Relaxed structures: SnGe2O6

In SnGe2O6, every Sn atom was replaced by Ti or Zr. Each began in the structure of SnGe2O6, and the atoms and the lattice relaxed within its symmetry.

TiGe2O6 (C222), held on the lattice of SnGe2O6, relaxed in PBEsol (VASP):
{"group": "C222", "cell": {"a": 5.491, "b": 9.797, "c": 6.126}, "sites": [["Ge", "4k", 0.25, 0.25, 0.3398], ["O", "4h", 0, 0.2009, 0.5], ["O", "8l", 0.1821, 0.3907, 0.1739], ["Ti", "2b", 0, 0.5, 0]]}
